Sr3RuCrO7 (Amm2)

The starting structure is that of Sr3RuMnO7 (I4mm), with Mn replaced by Cr.

VASP relaxed the atoms and the lattice in PBE+U, with PBE PAW potentials (O, Cr_pv, Sr_sv, Ru_pv), a 520 eV cutoff, Gaussian smearing of 0.05 eV, U = 3.7 eV on Cr d and 4×4×4 k-points along the computed cell's own vectors. r2SCAN was run once at that geometry, with no U, from the same starting spins. Its potential for Cr has the 3p shell in the core. The spins are collinear and spin–orbit coupling is left out, so no moment has an orbital part. An atom's moment is the part within a sphere round it, so the atoms' moments needn't add up to the cell's. In a test, such moments on V to Ni lay typically 0.2 to 0.4 μB from measured ordered moments. In a test, a search of spin orders like the one below ended with antiparallel spins for three in four known antiferromagnets, and with parallel ones for seven in eight ferromagnets.

Computing times, on virtual CPUs of a shared Intel Xeon server
Method | k-points | Work | Runs | Total CPU time
PBE+U (VASP) | 4×4×4 | 1 cell of 24 atoms, relaxed | 17 | 8 h
r2SCAN (VASP) | 4×4×4 | 1 cell of 24 atoms, fixed geometry | 1 | 84 min
A total includes any relaxation, mostly from another method's geometry, and further runs for band edges, spin states, other properties or references, whose cells and meshes can differ.

A machine-learned potential finds that the relaxed structure, once disturbed, distorts and gains about 9 meV per atom or more. The relaxed crystal lies within 0.1 Å of the higher symmetry I4mm. In a test of crystals so near a higher symmetry, about one in twenty had stopped over 1 meV per atom short of its minimum. In a metal, r2SCAN tends to overstate moments. The PBE+U formation energy is against the pure elements, each relaxed by the same method but with no U on Cr. It includes the fitted corrections of Wang et al. (2021) that the Materials Project uses: −0.687 eV for each O and −1.999 eV for each Cr. In a test on known compounds, such values lay typically 0.05 eV per atom from measured enthalpies, and over 0.18 in one case of ten. It doesn't show whether the crystal is stable against other compounds.

Property | Method and value
Net spin moment of the 24-atom cell | PBE+U gives 0.38 μB, r2SCAN gives 0.21 μB
Formation energy | PBE+U gives −2.579 eV/atom
Volume | PBE+U gives 13.28 Å³ per atom

In PBE+U the state given has antiparallel spins that don't cancel, and no gap or one of under 0.1 eV. Its spins started with sizes of 4 μB on Cr and 2 μB on Ru. The cell was doubled to hold this order. The crystal was first relaxed from a start with parallel spins, and two other patterns of signs were then tried at that geometry. The lower lay 62 meV per atom of Cr or Ru below the first state, so it was relaxed in its turn and is the one given. The first had parallel spins, with a net moment of 10.88 μB for this cell. An order that wasn't tried may lie lower. The relaxation kept the symmetry of the atoms and their starting spins. Any distortions of under 0.02 Å were then averaged out. The crystal started in the space group I4mm and ended in Amm2. That change may belong to this one state at 0 K, and need not be seen in a sample.

The crystal is orthorhombic (Amm2). Its 24-atom cell in fractional coordinates:
a, b, c = 5.547, 5.547, 10.719 Å; α, β, γ = 75.01°, 90°, 90°
O 0.5 0.6964 0.6072
O 0.5 0.3064 0.3872
O 0.2519 0.8432 0.8098
O 0.7481 0.8432 0.8098
O 0.75 0.1514 0.1971
O 0.25 0.1514 0.1971
O 0.5 0.4963 0.0073
O 0 0.1967 0.6066
O 0 0.8065 0.387
O 0.7481 0.347 0.8098
O 0.2519 0.347 0.8098
O 0.25 0.6515 0.1971
O 0.75 0.6515 0.1971
O 0 0.9966 0.0067
Cr 0.5 0.6002 0.7995
Cr 0 0.1002 0.7997
Sr 0.5 0.8117 0.3767
Sr 0.5 0.1815 0.6369
Sr 0.5 0.0105 0.9789
Sr 0 0.3117 0.3766
Sr 0 0.6815 0.6369
Sr 0 0.5106 0.9789
Ru 0.5 0.4033 0.1934
Ru 0 0.9034 0.1931

Spin moments in μB, in the same order of atoms:
PBE+U: 0.02 0.10 0.03 0.03 0.00 0.00 0.22 −0.03 −0.10 0.03 0.03 0.00 0.00 −0.22 −2.63 2.84 0.00 0.00 0.00 0.00 0.00 0.00 1.46 −1.46
r2SCAN: 0.01 0.10 0.01 0.01 0.00 0.00 0.22 −0.02 −0.10 0.01 0.01 0.00 0.00 −0.22 −2.47 2.63 0.00 0.00 0.00 0.00 0.00 0.00 1.68 −1.68